Monoclinic Hf4SeS3Te4 from first principles

This crystal was derived from HfSTe (P2/m; itself made from HfS2 by substitution) by replacing 25% of the S by Se in an ordered pattern.

VASP relaxed the cell in r2SCAN+D3(BJ), with PBE PAW potentials (S, Se, Te, Hf_pv), a 450 eV cutoff, Gaussian smearing of 0.1 eV. A copy was also relaxed with rev-vdW-DF2 (VASP).

Computing times, on virtual CPUs of a shared Intel Xeon server
Method | k-points | One run
r2SCAN+D3(BJ) (VASP) | 6×6×6 | not given
r2SCAN+D3(BJ) (GPAW) | 6×6×6 | 6 min on 8 CPUs
rev-vdW-DF2 (VASP) | 6×6×6 | not given
MS1 (VASP) | 6×6×6 | not given
HSE06+D3(BJ) (VASP) | 6×6×6 | not given
One run is the wall time to compute the 12-atom cell from scratch, at fixed geometry with those k-points, plus any analysis of its bands, orbitals and charges, which differs between methods. HSE06+D3(BJ) (VASP) takes its exact exchange from every second k-point along each axis.

The formation energy's elemental references include the S8 molecule.

Method | Formation energy (eV/atom) | Volume per atom (Å³)
r2SCAN+D3(BJ) | −1.379 | 27.02
rev-vdW-DF2 | −1.210 | 26.51

It has no band gap in r2SCAN+D3(BJ).

The crystal is monoclinic (Cm). Its primitive cell in POSCAR format:
Hf4SeS3Te4
1.0
0 7.5718 0
-0.3262 -3.7859 -6.5434
-6.5594 3.7859 -0.3091
Se S Te Hf
1 3 4 4
Direct
0.0418 0.3106 0.2271
0.5568 0.312 0.1985
0.9478 0.6894 0.7938
0.4453 0.6874 0.7968
0.9904 0.1926 0.7143
0.4879 0.1926 0.7143
0.5112 0.8065 0.2836
0.0118 0.8065 0.2836
0.9991 0.9969 0.9987
0.5012 0.0006 0.9982
0.0011 0.5024 0.9955
0.5058 0.5024 0.9955